Crystal record: ScMn2Ge4 (I4/mmm)

This crystal was derived from ScMn2Ga4 (I4/mmm) by replacing Ga by Ge.

Method
Structure relaxed by r2SCAN in a DFT program. Relaxed separately: the hybrid HISS, PBEsol and the machine-learned potential MACE-MPA-0.

Computing times, on virtual CPUs of a shared AMD EPYC server
Method | k-points | One run
r2SCAN | 9×9×9 | 2 min on 1 CPU
PBEsol | 9×9×9 | 62 s on 1 CPU
r2SCAN+rVV10 | 9×9×9 | 86 s on 1 CPU
HISS | 7×7×7 | 78 s on 12 CPUs
MACE-MPA-0 | n/a | under 1 s on 1 CPU
PBEsol+DMFT (w2dynamics) | 8×8×8 | not given
One run is the wall time to compute the 7-atom cell from scratch, at fixed geometry with those k-points, plus any analysis of its bands, orbitals and charges, which differs between methods. DMFT's k-points and times are for primitive cells, which can have fewer atoms, and one run covers its bands and all the iterations of its loop.

A machine-learned potential finds that this structure, once disturbed, distorts and gains at least 31 meV per atom. r2SCAN tends to overstate a metal's moments. The formation energy's elemental references include antiferromagnetic fcc Mn. HISS tends to make a metal's bands too wide and its moments too large, so a GGA is often nearer to measurement. HISS is a doubly range-separated hybrid on PBE, with exact exchange only at middle range. The density of states is a broadened average over interpolated bands, and can be 20% or more from the value at the Fermi level itself. Bulk ScMn2Ge4 was computed with parallel spins. At its relaxed geometry under PBEsol, the lower of two antiparallel starts ends about 35 meV per magnetic atom higher, and no other order was tried. That test may not hold for r2SCAN, which finds much larger moments.

Structure
Tetragonal, I4/mmm (No. 139), with a = 6.536 Å, c = 5.418 Å
Sc 2a (0, 0, 0)
Mn 4d (0, 1/2, 1/4)
Ge 8h (0.300, 0.300, 0)

Properties
Property | r2SCAN | HISS | PBEsol | MACE-MPA-0
Formation energy (eV/atom) | −0.144 | n/a | −0.150 | −0.174
Spin moment per atom (μB) | 0.99 | 1.15 | 0.78 | n/a
Volume per atom (Å³) | 16.53 | 17.68 | 15.26 | 16.28
Density of states at E_F (states/eV per atom) | 0.48 | 0.37 | 0.58 | n/a
Highest phonon at Γ (cm⁻¹) | n/a | n/a | 267 | 249

It has no band gap in r2SCAN. It has none in HISS either. Dynamical mean-field theory (PBEsol+DMFT in w2dynamics; U = 6 eV and J = 0.76 eV on Mn d) describes the paramagnet at 600 K. Such results depend on U and J. The paramagnet is a bad metal, in which d electrons of Mn scatter too strongly to form quasiparticles, so it has no mass enhancement. It has unscreened d moments of up to 3.0 μB.

Stability
At 0 K, r2SCAN finds it unstable against strain.